Relaxed structures: ReO3

In ReO3, one Re atom in 8 was replaced by V, Nb or W. All runs used one cell of 32 atoms, in which the atoms and the lattice relaxed.

V substituting for Re in ReO3 (Pm-3m), 1 in 8, relaxed in r2SCAN (VASP):
{"group": "Pm-3m", "cell": {"a": 7.504}, "sites": [["O", "6e", 0, 0, 0.2512], ["O", "6f", 0.2505, 0.5, 0.5], ["O", "12h", 0, 0.2511, 0.5], ["Re", "1b", 0.5, 0.5, 0.5], ["Re", "3c", 0, 0.5, 0.5], ["Re", "3d", 0, 0, 0.5], ["V", "1a", 0, 0, 0]]}

V substituting for Re in ReO3 (Pm-3m), 1 in 8, relaxed in PBEsol (VASP):
{"group": "Pm-3m", "cell": {"a": 7.508}, "sites": [["O", "6e", 0, 0, 0.2507], ["O", "6f", 0.2504, 0.5, 0.5], ["O", "12h", 0, 0.251, 0.5], ["Re", "1b", 0.5, 0.5, 0.5], ["Re", "3c", 0, 0.5, 0.5], ["Re", "3d", 0, 0, 0.5], ["V", "1a", 0, 0, 0]]}

Nb substituting for Re in ReO3 (Pm-3m), 1 in 8, relaxed in r2SCAN (VASP):
{"group": "Pm-3m", "cell": {"a": 7.561}, "sites": [["Nb", "1a", 0, 0, 0], ["O", "6e", 0, 0, 0.2567], ["O", "6f", 0.2505, 0.5, 0.5], ["O", "12h", 0, 0.2509, 0.5], ["Re", "1b", 0.5, 0.5, 0.5], ["Re", "3c", 0, 0.5, 0.5], ["Re", "3d", 0, 0, 0.5]]}

Nb substituting for Re in ReO3 (Pm-3m), 1 in 8, relaxed in PBEsol (VASP):
{"group": "Pm-3m", "cell": {"a": 7.563}, "sites": [["Nb", "1a", 0, 0, 0], ["O", "6e", 0, 0, 0.2561], ["O", "6f", 0.2504, 0.5, 0.5], ["O", "12h", 0, 0.2509, 0.5], ["Re", "1b", 0.5, 0.5, 0.5], ["Re", "3c", 0, 0.5, 0.5], ["Re", "3d", 0, 0, 0.5]]}

W substituting for Re in ReO3 (Pm-3m), 1 in 8, relaxed in r2SCAN (VASP):
{"group": "Pm-3m", "cell": {"a": 7.539}, "sites": [["O", "6e", 0, 0, 0.2516], ["O", "6f", 0.2499, 0.5, 0.5], ["O", "12h", 0, 0.2499, 0.5], ["Re", "1b", 0.5, 0.5, 0.5], ["Re", "3c", 0, 0.5, 0.5], ["Re", "3d", 0, 0, 0.5], ["W", "1a", 0, 0, 0]]}

W substituting for Re in ReO3 (Pm-3m), 1 in 8, relaxed in PBEsol (VASP):
{"group": "Pm-3m", "cell": {"a": 7.543}, "sites": [["O", "6e", 0, 0, 0.2515], ["O", "6f", 0.25, 0.5, 0.5], ["O", "12h", 0, 0.2499, 0.5], ["Re", "1b", 0.5, 0.5, 0.5], ["Re", "3c", 0, 0.5, 0.5], ["Re", "3d", 0, 0, 0.5], ["W", "1a", 0, 0, 0]]}
